Relaxed structures: TmVO4

A uniaxial stress strained TmVO4 along [110]. Positive strain is tensile. The atoms and the rest of the lattice relaxed, so that the only stress is the imposed one.

TmVO4 (I41/amd), spin-polarized, relaxed in PBE (VASP):
{"group": "I4_1/amd", "origin": 2, "cell": {"a": 7.156, "c": 6.288}, "sites": [["O", "16h", 0, 0.0648, 0.2], ["Tm", "4a", 0, 0.25, 0.875], ["V", "4b", 0, 0.25, 0.375]]}

TmVO4 (I41/amd), -2% uniaxial strain along [110], spin-polarized, relaxed in PBE (VASP):
{"group": "Fddd", "origin": 2, "cell": {"a": 6.299, "b": 9.917, "c": 10.26}, "sites": [["O", "32h", 0.0499, 0.281, 0.4665], ["Tm", "8b", 0.125, 0.125, 0.625], ["V", "8a", 0.125, 0.125, 0.125]]}

TmVO4 (I41/amd), -1% uniaxial strain along [110], spin-polarized, relaxed in PBE (VASP):
{"group": "Fddd", "origin": 2, "cell": {"a": 6.294, "b": 10.018, "c": 10.19}, "sites": [["O", "32h", 0.0499, 0.2817, 0.4671], ["Tm", "8b", 0.125, 0.125, 0.625], ["V", "8a", 0.125, 0.125, 0.125]]}

TmVO4 (I41/amd), +1% uniaxial strain along [110], spin-polarized, relaxed in PBE (VASP):
{"group": "Fddd", "origin": 2, "cell": {"a": 6.283, "b": 10.05, "c": 10.221}, "sites": [["O", "32h", 0.05, 0.2819, 0.9669], ["Tm", "8a", 0.125, 0.125, 0.125], ["V", "8b", 0.125, 0.125, 0.625]]}

TmVO4 (I41/amd), +2% uniaxial strain along [110], spin-polarized, relaxed in PBE (VASP):
{"group": "Fddd", "origin": 2, "cell": {"a": 6.278, "b": 9.979, "c": 10.322}, "sites": [["O", "32h", 0.0501, 0.2813, 0.9662], ["Tm", "8a", 0.125, 0.125, 0.125], ["V", "8b", 0.125, 0.125, 0.625]]}

TmVO4 (I41/amd), +2% uniaxial strain along [110], other dimensions held, spin-polarized, relaxed in PBE (VASP):
{"group": "Fddd", "origin": 2, "cell": {"a": 6.288, "b": 10.12, "c": 10.322}, "sites": [["O", "32h", 0.0501, 0.2823, 0.9663], ["Tm", "8a", 0.125, 0.125, 0.125], ["V", "8b", 0.125, 0.125, 0.625]]}
